Relaxed structures: NdO2

Films of NdO2 with (010) faces were cut to different thicknesses. Each has the bulk's composition, and bare surfaces. The in-plane lattice was held at the bulk's, and all atoms relaxed.

NdO2 (C2/m), spin-polarized, relaxed in PBEsol:
{"group": "C2/m", "cell": {"a": 6.608, "b": 3.982, "c": 6.394, "beta": 98.24}, "sites": [["Nd", "4i", 0.2032, 0, 0.2302], ["O", "4i", 0.0748, 0.5, 0.425], ["O", "4i", 0.152, 0, 0.8607]]}

The (010) surface of NdO2 (C2/m), 4.0 Å film, spin-polarized, relaxed in PBEsol:
12
Lattice="6.3945 0.0003 0 -0.9477 6.5392 0 0 0 14.9914" pbc="T T F"
O 2.629 0.466 6.499
O 0.485 2.321 6.541
O 4.962 4.218 6.541
O 2.818 6.074 6.499
Nd 4.64 1.95 6.717
Nd 0.807 4.589 6.717
Nd 1.28 1.32 8.274
Nd 4.166 5.22 8.274
O 5.436 0.949 8.45
O 3.292 2.804 8.492
O 2.155 3.735 8.492
O 0.011 5.591 8.45

The (010) surface of NdO2 (C2/m), 4.0 Å film, spin-polarized, relaxed in r2SCAN:
12
Lattice="6.4887 0.0179 0 -0.9437 6.5689 0 0 0 14.9914" pbc="T T F"
O 2.683 0.492 6.48
O 2.862 6.095 6.48
O 0.513 2.334 6.552
O 5.032 4.252 6.552
Nd 4.721 1.95 6.686
Nd 0.824 4.636 6.686
Nd 1.296 1.352 8.305
Nd 4.249 5.235 8.305
O 5.504 0.968 8.44
O 0.041 5.619 8.44
O 3.334 2.811 8.511
O 2.211 3.776 8.511

The (010) surface of NdO2 (C2/m), 6.0 Å film, spin-polarized, relaxed in r2SCAN:
18
Lattice="6.4887 0.0179 0 -0.9437 6.5689 0 0 0 16.9828" pbc="T T F"
O 2.682 0.48 6.53
O 2.863 6.107 6.53
O 0.539 2.404 6.61
O 5.006 4.183 6.61
Nd 4.823 1.892 6.705
Nd 0.722 4.695 6.705
O 5.633 0.895 8.491
Nd 1.472 1.556 8.491
O 3.723 2.53 8.491
O 1.822 4.056 8.491
Nd 4.073 5.03 8.491
O -0.088 5.691 8.491
Nd 4.823 1.892 10.278
Nd 0.722 4.695 10.278
O 0.539 2.404 10.373
O 5.006 4.183 10.373
O 2.682 0.48 10.453
O 2.863 6.107 10.453

The (010) surface of NdO2 (C2/m), 8.0 Å film, spin-polarized, relaxed in PBEsol:
24
Lattice="6.3945 0.0003 0 -0.9477 6.5392 0 0 0 18.9742" pbc="T T F"
O 2.626 0.46 6.49
O 2.821 6.079 6.49
O 0.485 2.341 6.581
O 4.962 4.199 6.581
Nd 4.665 1.952 6.654
Nd 0.782 4.588 6.654
Nd 1.298 1.332 8.421
Nd 4.148 5.208 8.421
O 5.35 0.999 8.521
O 3.281 2.773 8.502
O 2.165 3.767 8.502
O 0.097 5.54 8.521
O 2.639 0.497 10.473
O 0.571 2.271 10.454
O 4.876 4.269 10.454
O 2.808 6.042 10.473
Nd 4.622 1.938 10.554
Nd 0.825 4.601 10.554
Nd 1.256 1.318 12.321
Nd 4.191 5.221 12.321
O 5.436 0.929 12.394
O 0.011 5.61 12.394
O 3.295 2.81 12.484
O 2.152 3.73 12.484

The (010) surface of NdO2 (C2/m), 8.0 Å film, spin-polarized, relaxed in r2SCAN:
24
Lattice="6.4887 0.0179 0 -0.9437 6.5689 0 0 0 18.9742" pbc="T T F"
O 2.676 0.483 6.467
O 0.502 2.354 6.543
O 5.043 4.233 6.543
O 2.869 6.104 6.467
Nd 4.74 1.98 6.601
Nd 0.805 4.606 6.601
Nd 1.322 1.331 8.401
Nd 4.223 5.256 8.401
O 5.425 1.037 8.492
O 3.324 2.798 8.473
O 2.221 3.789 8.473
O 0.12 5.55 8.492
O 2.693 0.504 10.501
O 0.592 2.265 10.482
O 4.953 4.322 10.482
O 2.852 6.083 10.501
Nd 4.695 1.971 10.573
Nd 0.85 4.616 10.573
O 5.515 0.948 12.431
Nd 1.277 1.322 12.374
Nd 4.268 5.265 12.374
O 0.03 5.639 12.431
O 3.341 2.82 12.508
O 2.204 3.767 12.508
